Relaxed structures: NaAgClBr

Films of NaAgClBr with (11-20) faces were cut to different thicknesses. Each has the bulk's composition, and bare surfaces. The in-plane lattice was held at the bulk's, and all atoms relaxed.

The (11-20) surface of NaAgClBr (R3m), 4.1 Å film, relaxed in PBEsol (GPAW):
8
Lattice="6.7876 -0.0017 0 -2.4246 6.5975 0 0 0 15.0283" pbc="T T F"
Br 2.859 5.482 6.023
Cl 1.209 1.379 6.57
Na -1.012 2.826 6.823
Ag 3.488 0.206 7.404
Ag 2.276 3.505 7.625
Na -2.225 6.124 8.205
Cl -0.003 4.678 8.458
Br 4.072 2.184 9.006

The (11-20) surface of NaAgClBr (R3m), 6.1 Å film, relaxed in PBEsol (GPAW):
12
Lattice="6.7876 -0.0017 0 -2.4246 6.5975 0 0 0 17.0566" pbc="T T F"
Na -0.199 3.522 6.34
Br 2.503 4.877 6.367
Cl 1.175 1.322 6.6
Ag 3.31 0.156 7.06
Br 4.683 2.014 8.528
Ag 2.191 3.164 8.528
Cl -0.545 4.909 8.528
Na 4.091 6.435 8.528
Ag 3.31 0.156 9.997
Cl 1.175 1.322 10.457
Na -0.199 3.522 10.716
Br 2.503 4.877 10.689

The (11-20) surface of NaAgClBr (R3m), 8.1 Å film, relaxed in PBEsol (GPAW):
16
Lattice="6.7876 -0.0017 0 -2.4246 6.5975 0 0 0 19.0849" pbc="T T F"
Br 2.99 5.291 6.133
Cl 1.329 1.571 6.519
Na -1.032 3.001 6.594
Ag 0.849 6.578 6.853
Ag 2.293 3.536 8.061
Cl -0.207 4.713 8.434
Na -2.286 6.581 8.374
Br 4.304 1.711 8.725
Br 3.092 5.01 10.36
Cl 1.005 1.414 10.65
Na -1.074 3.282 10.711
Ag 3.506 0.238 11.024
Ag 2.062 3.279 12.232
Na -2.245 6.3 12.491
Cl 0.116 4.87 12.566
Br 4.202 1.992 12.952
